Relaxed structures: Li4H16As3PC4O12

In Li4H16As3PC4O12, every As atom was replaced by N or Sb. Each began in the structure of Li4H16As3PC4O12, and the atoms and the lattice relaxed within its symmetry.

Li4H16PN3C4O12 (P1), relaxed in rVV10 (our DFT code) (doubtful: it relaxed to a cell whose proportions differ from the given one's by over 8%):
40
Lattice="0.0415 -0.9853 8.7281 4.4502 -0.0668 0.002 -0.1442 9.3573 0.0672" pbc="T T T"
H 1.332 0.563 0.573
H 0.757 5.239 0.641
H 0 1.714 0.923
H 2.097 6.402 0.921
C 0.925 1.269 1.3
C 1.197 5.951 1.343
H 1.643 2.044 1.591
H 0.481 6.715 1.666
O 2.529 4.064 2.025
O 3.965 8.668 2.153
H 3.438 4.326 2.357
H 3.045 8.997 2.385
N 0.577 0.504 2.55
N 1.612 5.194 2.575
O 1.675 -0.12 3.066
O 0.547 4.565 3.141
O 4.384 1.216 3.438
O 2.314 5.963 3.418
Li 0.626 2.925 4.179
Li 1.538 7.573 4.218
Li 2.789 0.785 4.42
Li 3.811 5.353 4.52
O 2.101 2.342 5.275
O 0.089 6.978 5.326
O 3.884 3.707 5.565
O 2.64 8.599 5.641
N 2.801 3.108 6.127
H 0.981 3.968 6.335
P 3.822 7.85 6.297
H 1.459 -0.441 6.39
O 1.898 4.243 6.637
O 0.543 -0.357 6.824
H 3.915 1.594 7.077
C 3.185 2.354 7.373
H 2.446 6.242 7.406
C 3.207 6.959 7.734
H 2.274 1.902 7.773
H 3.6 3.073 8.084
H 4.033 6.415 8.209
H 2.791 7.661 8.466

Li4H16PN3C4O12 (P1), relaxed in r2SCAN+D3(BJ) (our DFT code):
40
Lattice="0.0286 -0.9847 8.7217 4.3772 -0.0692 -0.0044 -0.1475 9.3343 0.0653" pbc="T T T"
H 1.305 0.561 0.607
H 0.735 5.231 0.675
H -0.014 1.71 0.953
H 2.06 6.395 0.954
C 0.899 1.258 1.331
C 1.173 5.935 1.375
H 1.614 2.019 1.633
H 0.459 6.682 1.711
O 2.489 4.106 2.065
O 3.867 8.687 2.168
H 3.392 4.362 2.392
H 2.955 9.008 2.409
N 0.535 0.491 2.557
N 1.601 5.172 2.582
O 1.618 -0.128 3.068
O 0.544 4.553 3.143
O 4.288 1.2 3.43
O 2.28 5.944 3.421
Li 0.582 2.913 4.165
Li 1.515 7.548 4.205
Li 2.711 0.778 4.421
Li 3.761 5.339 4.513
O 2.046 2.337 5.257
O 0.085 6.966 5.321
O 3.797 3.696 5.54
O 2.597 8.573 5.627
N 2.726 3.105 6.1
H 0.941 3.917 6.282
P 3.761 7.827 6.273
H 1.455 -0.467 6.365
O 1.849 4.183 6.589
O 0.549 -0.383 6.801
H 3.856 1.604 7.008
C 3.128 2.347 7.321
H 2.388 6.229 7.366
H 2.231 1.885 7.722
C 3.147 6.939 7.69
H 3.544 3.058 8.027
H 3.967 6.395 8.159
H 2.735 7.631 8.423

Li4H16Sb3PC4O12 (P1), relaxed in r2SCAN+D3(BJ) (our DFT code):
40
Lattice="0.0033 -1.1045 9.8157 4.729 0.0068 -0.009 0.0101 9.4472 -0.0492" pbc="T T T"
H 1.146 5.702 0.287
H 1.413 0.698 0.459
H 0.319 2.071 0.798
H 2.144 7.051 0.889
C 1.327 6.371 1.127
C 1.118 1.447 1.192
H 0.432 6.92 1.414
H 1.962 2.054 1.517
O 3.199 3.974 2.022
O 3.844 8.634 2.07
H 4.021 3.999 2.609
H 3.037 8.651 2.669
Sb 1.954 5.234 2.781
Sb 0.364 0.437 2.876
O 0.533 4.306 3.568
O 1.769 8.954 3.656
O 4.154 1.464 4.087
O 2.817 6.154 4.129
Li 0.352 2.909 4.888
Li 2.731 0.659 5.024
Li 4.335 5.493 4.995
Li 1.958 7.577 4.974
O 1.818 2.12 5.796
O 0.323 7.078 5.847
O 4.162 4.056 6.245
O 3.082 8.661 6.293
P 4.318 7.947 6.834
Sb 2.751 3.123 7.038
H 1.515 -0.525 7.116
H 0.679 4.35 7.232
O 0.598 -0.422 7.47
O 1.512 4.385 7.799
H 2.995 6.332 8
H 4.33 1.446 8.312
C 3.816 6.999 8.267
H 4.658 6.406 8.624
C 3.474 2.015 8.669
H 2.679 1.344 8.984
H 3.492 7.668 9.067
H 3.727 2.697 9.478

Li4H16Sb3PC4O12 (P1), held on the lattice of Li4H16As3PC4O12, relaxed in HSE06+D3 (VASP):
40
Lattice="0.0191 -1.0774 9.4034 4.6135 0.0034 -0.0017 0.0027 9.4228 -0.0208" pbc="T T T"
H 1.046 5.816 0.179
H 1.473 0.782 0.335
H 0.448 2.2 0.689
H 1.972 7.202 0.813
C 1.213 6.456 1.042
C 1.189 1.513 1.086
H 0.298 6.927 1.399
H 2.045 2.055 1.485
O 3.22 4.078 1.823
O 3.667 8.701 1.883
H 4.026 4.075 2.443
H 2.878 8.688 2.513
Sb 1.961 5.298 2.601
Sb 0.32 0.493 2.681
O 0.592 4.316 3.411
O 1.662 8.935 3.517
O 3.951 1.529 3.852
O 2.85 6.229 3.92
Li 0.296 2.919 4.664
Li 2.624 0.646 4.837
Li 4.284 5.492 4.821
Li 1.954 7.574 4.801
O 1.662 2.045 5.613
O 0.383 7.022 5.707
O 3.994 4.052 6.002
O 3.076 8.658 6.108
P 4.253 7.889 6.682
Sb 2.632 3.064 6.811
H 1.579 -0.577 6.934
H 0.566 4.289 6.988
O 0.678 -0.526 7.345
O 1.388 4.3 7.583
H 2.79 6.336 7.716
H 4.398 1.501 7.902
C 3.638 6.936 8.049
C 3.491 1.927 8.325
H 4.423 6.277 8.413
H 2.792 1.133 8.571
H 3.328 7.589 8.864
H 3.667 2.562 9.191

Li4H16Sb3PC4O12 (P1), held on the lattice of Li4H16As3PC4O12, relaxed in r2SCAN+D3(BJ) (our DFT code):
40
Lattice="0.0222 -1.0727 9.3931 4.6024 0.0027 -0.0002 0.0013 9.4202 -0.0164" pbc="T T T"
H 1.045 5.843 0.181
H 1.492 0.785 0.349
H 0.485 2.22 0.681
H 1.942 7.24 0.829
C 1.197 6.479 1.049
C 1.208 1.524 1.094
H 0.276 6.932 1.406
H 2.065 2.056 1.503
O 3.229 4.106 1.807
O 3.638 8.722 1.874
H 4.025 4.086 2.435
H 2.858 8.694 2.512
Sb 1.97 5.32 2.604
Sb 0.305 0.51 2.684
O 0.618 4.324 3.426
O 1.63 8.937 3.535
O 3.913 1.552 3.841
O 2.875 6.259 3.906
Li 0.289 2.925 4.656
Li 2.612 0.644 4.834
Li 4.279 5.488 4.82
Li 1.958 7.58 4.804
O 1.627 2.023 5.617
O 0.407 7 5.713
O 3.957 4.047 5.979
O 3.086 8.658 6.093
P 4.255 7.872 6.684
Sb 2.612 3.046 6.799
H 1.587 -0.591 6.946
H 0.555 4.279 6.987
O 0.693 -0.547 7.371
O 1.368 4.277 7.588
H 2.755 6.326 7.695
H 4.411 1.51 7.875
C 3.609 6.913 8.038
C 3.502 1.916 8.309
H 4.381 6.239 8.403
H 2.824 1.108 8.562
H 3.304 7.565 8.856
H 3.676 2.553 9.173
